Relaxed structures: MgZnO2

One point defect at a time was put into MgZnO2: O vacancy (next to 3 Mg and 1 Zn); Zn vacancy (site 1 of 2); Mg-on-Zn antisite (site 1 of 2). The perfect cell has 32 atoms. Its lattice was held, and the atoms relaxed.

A neutral O vacancy (next to 3 Mg and 1 Zn) in MgZnO2 (P3m1), 32-atom cell, relaxed in PBEsol (VASP):
{"group": "P3m1", "cell": {"a": 6.528, "c": 10.287}, "sites": [["Mg", "1a", 0, 0, 0.7471], ["Mg", "1b", "1/3", "2/3", 0.4969], ["Mg", "3d", 0.3351, 0.1675, 0.4924], ["Mg", "3d", 0.5004, 0.0008, 0.7457], ["O", "1a", 0, 0, 0.9387], ["O", "1b", "1/3", "2/3", 0.1907], ["O", "1b", "1/3", "2/3", 0.6896], ["O", "3d", 0.0011, 0.5006, 0.4429], ["O", "3d", 0.3271, 0.1635, 0.1963], ["O", "3d", 0.3312, 0.1656, 0.6849], ["O", "3d", 0.5012, 0.0023, 0.9394], ["Zn", "1a", 0, 0, 0.2802], ["Zn", "1b", "1/3", "2/3", 0.997], ["Zn", "3d", 0.0006, 0.5003, 0.2484], ["Zn", "3d", 0.3306, 0.1653, 0.003]]}
